Relaxed structures: C5H8O3

In C5H8O3, every O atom was replaced by S, Se or Te. Each began in the structure of C5H8O3, and the atoms and the lattice relaxed within its symmetry.

C5H8O3 (C2/c), relaxed in HSE06+D3 (VASP):
{"group": "C2/c", "cell": {"a": 11.237, "b": 6.791, "c": 7.273, "beta": 100.97}, "sites": [["C", "4e", 0, 0.4519, 0.25], ["C", "8f", 0.0621, 0.2311, 0.8162], ["C", "8f", 0.1643, 0.1473, 0.7344], ["H", "8f", 0.0558, 0.1606, 0.9485], ["H", "8f", 0.1496, 0.0104, 0.214], ["H", "8f", 0.1688, 0.2156, 0.6001], ["H", "8f", 0.2492, 0.3328, 0.1704], ["O", "4e", 0, 0.2742, 0.25], ["O", "8f", 0.0834, 0.4381, 0.8582]]}

C5H8O3 (C2/c), relaxed in rVV10 (our DFT code):
{"group": "C2/c", "cell": {"a": 11.188, "b": 6.778, "c": 7.147, "beta": 101.09}, "sites": [["C", "4e", 0, 0.4478, 0.25], ["C", "8f", 0.0629, 0.2293, 0.8179], ["C", "8f", 0.1667, 0.1462, 0.7343], ["H", "8f", 0.0568, 0.1592, 0.9539], ["H", "8f", 0.1527, 0.0132, 0.2142], ["H", "8f", 0.1705, 0.2149, 0.5964], ["H", "8f", 0.2459, 0.3323, 0.1681], ["O", "4e", 0, 0.268, 0.25], ["O", "8f", 0.0851, 0.4409, 0.8625]]}

C5H8O3 (C2/c), relaxed in r2SCAN+D3(BJ) (our DFT code):
{"group": "C2/c", "cell": {"a": 11.163, "b": 6.757, "c": 7.179, "beta": 100.76}, "sites": [["C", "4e", 0, 0.4509, 0.25], ["C", "8f", 0.0621, 0.2294, 0.8178], ["C", "8f", 0.1663, 0.1478, 0.7354], ["H", "8f", 0.0551, 0.158, 0.9513], ["H", "8f", 0.153, 0.011, 0.215], ["H", "8f", 0.1703, 0.217, 0.5994], ["H", "8f", 0.2472, 0.33, 0.1681], ["O", "4e", 0, 0.2724, 0.25], ["O", "8f", 0.0831, 0.4386, 0.862]]}

C5H8S3 (C2/c), relaxed in rVV10 (our DFT code):
{"group": "C2/c", "cell": {"a": 11.42, "b": 7.655, "c": 8.95, "beta": 109.16}, "sites": [["C", "4e", 0, 0.4749, 0.25], ["C", "8f", 0.0698, 0.1864, 0.7981], ["C", "8f", 0.1537, 0.149, 0.6998], ["H", "8f", 0.0864, 0.0906, 0.8946], ["H", "8f", 0.1334, 0.2364, 0.597], ["H", "8f", 0.1388, 0.0135, 0.6567], ["H", "8f", 0.248, 0.3369, 0.2301], ["S", "4e", 0, 0.258, 0.25], ["S", "8f", 0.1055, 0.4015, 0.897]]}

C5H8S3 (C2/c), relaxed in r2SCAN+D3(BJ) (our DFT code):
{"group": "C2/c", "cell": {"a": 11.44, "b": 7.619, "c": 9.081, "beta": 109.39}, "sites": [["C", "4e", 0, 0.4773, 0.25], ["C", "8f", 0.0693, 0.186, 0.7973], ["C", "8f", 0.1522, 0.1504, 0.7004], ["H", "8f", 0.086, 0.0892, 0.8909], ["H", "8f", 0.1327, 0.2407, 0.6019], ["H", "8f", 0.1359, 0.0166, 0.6551], ["H", "8f", 0.2498, 0.1619, 0.7698], ["S", "4e", 0, 0.2611, 0.25], ["S", "8f", 0.1042, 0.3993, 0.8944]]}

C5H8Se3 (C2/c), relaxed in rVV10 (our DFT code):
{"group": "C2/c", "cell": {"a": 11.539, "b": 8.03, "c": 9.306, "beta": 108.16}, "sites": [["C", "4e", 0, 0.481, 0.25], ["C", "8f", 0.0682, 0.1732, 0.7941], ["C", "8f", 0.1513, 0.1438, 0.6975], ["H", "8f", 0.0854, 0.0801, 0.8852], ["H", "8f", 0.1342, 0.2338, 0.6042], ["H", "8f", 0.1343, 0.0181, 0.648], ["H", "8f", 0.2481, 0.151, 0.7641], ["Se", "4e", 0, 0.2546, 0.25], ["Se", "8f", 0.1079, 0.3916, 0.9058]]}

C5H8Se3 (C2/c), relaxed in r2SCAN+D3(BJ) (our DFT code):
{"group": "C2/c", "cell": {"a": 11.568, "b": 7.996, "c": 9.372, "beta": 108.18}, "sites": [["C", "4e", 0, 0.4828, 0.25], ["C", "8f", 0.0676, 0.1752, 0.794], ["C", "8f", 0.1502, 0.1461, 0.6989], ["H", "8f", 0.0839, 0.0814, 0.8831], ["H", "8f", 0.1324, 0.0215, 0.6487], ["H", "8f", 0.1341, 0.2374, 0.6082], ["H", "8f", 0.2459, 0.1516, 0.7652], ["Se", "4e", 0, 0.2585, 0.25], ["Se", "8f", 0.1058, 0.3908, 0.9029]]}

C5H8Te3 (C2/c), relaxed in rVV10 (our DFT code):
{"group": "C2/c", "cell": {"a": 11.6, "b": 8.586, "c": 9.892, "beta": 102.91}, "sites": [["C", "4e", 0, 0.4926, 0.25], ["C", "8f", 0.0633, 0.1587, 0.7934], ["C", "8f", 0.1577, 0.1363, 0.71], ["H", "8f", 0.071, 0.0683, 0.8742], ["H", "8f", 0.141, 0.0264, 0.6509], ["H", "8f", 0.1576, 0.2309, 0.6351], ["H", "8f", 0.2467, 0.129, 0.7767], ["Te", "4e", 0, 0.2538, 0.25], ["Te", "8f", 0.0944, 0.3778, 0.9172]]}

C5H8Te3 (C2/c), relaxed in r2SCAN+D3(BJ) (our DFT code):
{"group": "C2/c", "cell": {"a": 11.69, "b": 8.565, "c": 9.897, "beta": 102.93}, "sites": [["C", "4e", 0, 0.4894, 0.25], ["C", "8f", 0.0626, 0.166, 0.7929], ["C", "8f", 0.1552, 0.1436, 0.7091], ["H", "8f", 0.0701, 0.0751, 0.8724], ["H", "8f", 0.1375, 0.0351, 0.6495], ["H", "8f", 0.1552, 0.2387, 0.6357], ["H", "8f", 0.243, 0.1349, 0.7749], ["Te", "4e", 0, 0.2531, 0.25], ["Te", "8f", 0.0934, 0.3822, 0.9137]]}
